Relaxed structures from a DFT study of SiGe (F-43m) with B on 0.926% of the Si sites (2.2×10²⁰ cm⁻³); ordered alloy, periodic array of neutral dopants, at the undoped r2SCAN lattice

They can include metastable forms, forms that only their symmetry keeps from distorting, and reference structures, such as a clean host or a free molecule. Many lattices were held, and may come from another functional.

A doped cell (1 B, 108 Ge and 107 Si atoms), relaxed in r2SCAN on the undoped crystal's lattice:
216
Lattice="16.6404 0 0 0 16.6404 0 0 0 16.6404" pbc="T T T"
Ge -0.001 0.001 0.001
Ge 5.553 0.005 0.005
Ge 11.102 0.03 0.03
Ge 2.77 2.774 0.004
Ge 8.35 2.782 0.03
Ge 13.867 2.773 0.015
Ge 5.55 5.547 0.004
Ge 11.093 5.547 0.015
Ge 16.611 5.538 0.03
Ge 2.768 8.316 0.005
Ge 8.322 8.319 0.001
Ge 13.858 8.29 0.03
Ge 5.547 11.093 0.002
Ge 11.094 11.09 0.004
Ge 16.636 11.088 0.005
Ge 2.773 13.867 0.002
Ge 8.325 13.873 0.005
Ge 13.867 13.87 0.004
Si 1.381 1.391 1.391
Si 6.943 1.391 1.391
Si 12.466 1.438 1.438
Si 9.758 4.146 1.438
Si 4.16 4.16 1.389
Si 15.202 4.174 1.438
Si 1.377 6.929 1.391
Si 6.939 6.929 1.391
Si 12.495 6.882 1.438
Si 4.159 9.704 1.389
Si 9.711 9.701 1.391
Si 15.249 9.697 1.391
Si 1.384 12.479 1.389
Si 6.936 12.482 1.389
Si 12.48 12.48 1.389
Si 4.161 15.257 1.389
Si 9.711 15.263 1.391
Si 15.249 15.26 1.391
Ge 2.77 0.004 2.774
Ge 8.35 0.03 2.782
Ge 13.867 0.015 2.773
Ge 5.551 2.777 2.777
Ge 16.625 2.773 2.773
Ge 2.769 5.544 2.777
Ge 8.335 5.547 2.773
Ge 5.55 8.317 2.774
Ge 11.093 8.305 2.773
Ge 16.611 8.29 2.782
Ge 2.766 11.086 2.777
Ge 8.324 11.09 2.774
Ge 13.864 11.09 2.777
Ge 5.554 13.874 2.777
Ge 11.097 13.871 2.777
Ge 16.637 13.87 2.774
Ge 11.241 2.921 2.921
Ge 13.719 5.399 2.921
Si 9.758 1.438 4.146
Si 15.202 6.882 4.146
Si 4.16 1.389 4.16
Si 15.202 1.438 4.174
Si 1.375 4.16 4.16
Si 6.945 4.16 4.16
B 12.48 4.16 4.16
Si 4.16 6.931 4.16
Si 9.758 6.882 4.174
Si 1.37 9.691 4.159
Si 6.95 9.691 4.162
Si 12.48 9.695 4.16
Si 4.16 12.48 4.16
Si 9.71 12.48 4.16
Si 15.251 12.48 4.16
Si 1.37 15.27 4.162
Si 6.95 15.27 4.159
Si 12.48 15.265 4.16
Ge 13.719 2.921 5.399
Ge 11.241 5.399 5.399
Ge 5.55 0.004 5.547
Ge 11.093 0.015 5.547
Ge 16.611 0.03 5.538
Ge 2.769 2.777 5.544
Ge 8.335 2.773 5.547
Ge 5.551 5.544 5.544
Ge 16.625 5.547 5.547
Ge 2.77 8.317 5.547
Ge 8.35 8.29 5.538
Ge 13.867 8.305 5.547
Ge 5.554 11.086 5.543
Ge 11.097 11.09 5.544
Ge 16.637 11.09 5.547
Ge 2.766 13.874 5.543
Ge 8.324 13.87 5.547
Ge 13.864 13.871 5.544
Si 1.377 1.391 6.929
Si 6.939 1.391 6.929
Si 12.495 1.438 6.882
Si 15.202 4.146 6.882
Si 4.16 4.16 6.931
Si 9.758 4.174 6.882
Si 1.381 6.929 6.929
Si 6.943 6.929 6.929
Si 12.466 6.882 6.882
Si 4.161 9.704 6.931
Si 9.711 9.697 6.929
Si 15.249 9.701 6.929
Si 1.384 12.482 6.931
Si 6.936 12.479 6.931
Si 12.48 12.48 6.931
Si 4.159 15.257 6.931
Si 9.711 15.26 6.929
Si 15.249 15.263 6.929
Ge 2.768 0.005 8.316
Ge 8.322 0.001 8.319
Ge 13.858 0.03 8.29
Ge 5.55 2.774 8.317
Ge 11.093 2.773 8.305
Ge 16.611 2.782 8.29
Ge 2.77 5.547 8.317
Ge 8.35 5.538 8.29
Ge 13.867 5.547 8.305
Ge -0.001 8.319 8.319
Ge 5.553 8.316 8.316
Ge 11.102 8.29 8.29
Ge 2.773 11.093 8.318
Ge 8.325 11.088 8.316
Ge 13.867 11.09 8.317
Ge 5.547 13.867 8.318
Ge 11.094 13.87 8.317
Ge 16.636 13.873 8.316
Si 4.159 1.389 9.704
Si 9.711 1.391 9.701
Si 15.249 1.391 9.697
Si 1.37 4.159 9.691
Si 6.95 4.162 9.691
Si 12.48 4.16 9.695
Si 4.161 6.931 9.704
Si 9.711 6.929 9.697
Si 15.249 6.929 9.701
Si 1.386 9.706 9.706
Si 6.935 9.705 9.705
Si 12.479 9.691 9.691
Si 4.16 12.48 9.705
Si 9.709 12.479 9.704
Si 15.251 12.482 9.704
Si 1.385 15.255 9.705
Si 6.935 15.255 9.706
Si 12.482 15.27 9.691
Ge 5.547 0.002 11.093
Ge 11.094 0.004 11.09
Ge 16.636 0.005 11.088
Ge 2.766 2.777 11.086
Ge 8.324 2.774 11.09
Ge 13.864 2.777 11.09
Ge 5.554 5.543 11.086
Ge 11.097 5.544 11.09
Ge 16.637 5.547 11.09
Ge 2.773 8.318 11.093
Ge 8.325 8.316 11.088
Ge 13.867 8.317 11.09
Ge 5.547 11.093 11.093
Ge 11.097 11.086 11.086
Ge 16.638 11.093 11.093
Ge 2.773 13.867 11.093
Ge 8.323 13.867 11.093
Ge 13.864 13.874 11.086
Si 1.384 1.389 12.479
Si 6.936 1.389 12.482
Si 12.48 1.389 12.48
Si 4.16 4.16 12.48
Si 9.71 4.16 12.48
Si 15.251 4.16 12.48
Si 1.384 6.931 12.482
Si 6.936 6.931 12.479
Si 12.48 6.931 12.48
Si 4.16 9.705 12.48
Si 9.709 9.704 12.479
Si 15.251 9.704 12.482
Si 1.385 12.48 12.48
Si 6.935 12.48 12.48
Si 12.48 12.48 12.48
Si 4.16 15.255 12.48
Si 9.709 15.257 12.482
Si 15.251 15.257 12.479
Ge 2.773 0.002 13.867
Ge 8.325 0.005 13.873
Ge 13.867 0.004 13.87
Ge 5.554 2.777 13.874
Ge 11.097 2.777 13.871
Ge 16.637 2.774 13.87
Ge 2.766 5.543 13.874
Ge 8.324 5.547 13.87
Ge 13.864 5.544 13.871
Ge 5.547 8.318 13.867
Ge 11.094 8.317 13.87
Ge 16.636 8.316 13.873
Ge 2.773 11.093 13.867
Ge 8.323 11.093 13.867
Ge 13.864 11.086 13.874
Ge 5.547 13.867 13.867
Ge 11.097 13.874 13.874
Ge 16.638 13.867 13.867
Si 4.161 1.389 15.257
Si 9.711 1.391 15.263
Si 15.249 1.391 15.26
Si 1.37 4.162 15.27
Si 6.95 4.159 15.27
Si 12.48 4.16 15.265
Si 4.159 6.931 15.257
Si 9.711 6.929 15.26
Si 15.249 6.929 15.263
Si 1.385 9.705 15.255
Si 6.935 9.706 15.255
Si 12.482 9.691 15.27
Si 4.16 12.48 15.255
Si 9.709 12.482 15.257
Si 15.251 12.479 15.257
Si 1.386 15.255 15.255
Si 6.935 15.255 15.255
Si 12.479 15.27 15.27
